Computed properties of Y3S2 (R-3m)

Y3S2 was built from Sc3S2 (R-3m) by replacing Sc by Y.

How was it computed?
We optimised the atoms and lattice with plane-wave r2SCAN, keeping the symmetry. For comparison we relaxed it with the hybrid HSE06, PBEsol and the machine-learned potential PET-OMat-S.

Computing times, on virtual CPUs of a shared AMD EPYC server
Method | k-points | One run
r2SCAN | 11×11×11 | 58 s on 1 CPU
PBEsol | 11×11×11 | 46 s on 1 CPU
r2SCAN+SOC | 11×11×11 | 49 s on 2 CPUs
HSE06 | 9×9×9 | 27 s on 8 CPUs
PET-OMat-S | n/a | under 1 s on 1 CPU
One run is the wall time to compute the 5-atom cell from scratch, at fixed geometry with those k-points, plus any analysis of its bands, orbitals and charges, which differs between methods.

The formation energy's elemental references include the S8 molecule. HSE06 tends to make a metal's bands too wide and its moments too large, so a GGA is often nearer to measurement. The density of states is a broadened average over interpolated bands, and can be 20% or more from the value at the Fermi level itself.

What does the calculation predict?
Property | Method and value
Formation energy (eV/atom) | r2SCAN gives −1.851, HSE06 gives −1.788, PBEsol gives −1.711, PET-OMat-S gives −1.625
Volume per atom (Å³) | r2SCAN gives 24.28, HSE06 gives 24.08, PBEsol gives 23.27, PET-OMat-S gives 24.09
Bulk modulus (GPa) | HSE06 gives 76, PBEsol gives 77, PET-OMat-S gives 70
Density of states at E_F (states/eV per atom) | r2SCAN gives 0.85, HSE06 gives 0.65, PBEsol gives 0.94
Shear modulus (GPa) | HSE06 gives 46, PBEsol gives 39, PET-OMat-S gives 39
Debye temperature from elasticity (K) | HSE06 gives 364, PBEsol gives 336, PET-OMat-S gives 335
Highest phonon at Γ (cm⁻¹) | r2SCAN gives 294, HSE06 gives 296, PBEsol gives 305, PET-OMat-S gives 293

It has no band gap in r2SCAN, and the states at the Fermi level are mainly Y d. It has none in HSE06 either.

What is known of its stability?
At 0 K, r2SCAN finds no imaginary vibration at the zone centre.

Where are the atoms?
Trigonal, R-3m (No. 166, hexagonal axes), with a = 3.843 Å, c = 28.479 Å
S 6c (0, 0, 0.3901)
Y 3a (0, 0, 0), 6c (0, 0, 0.2171)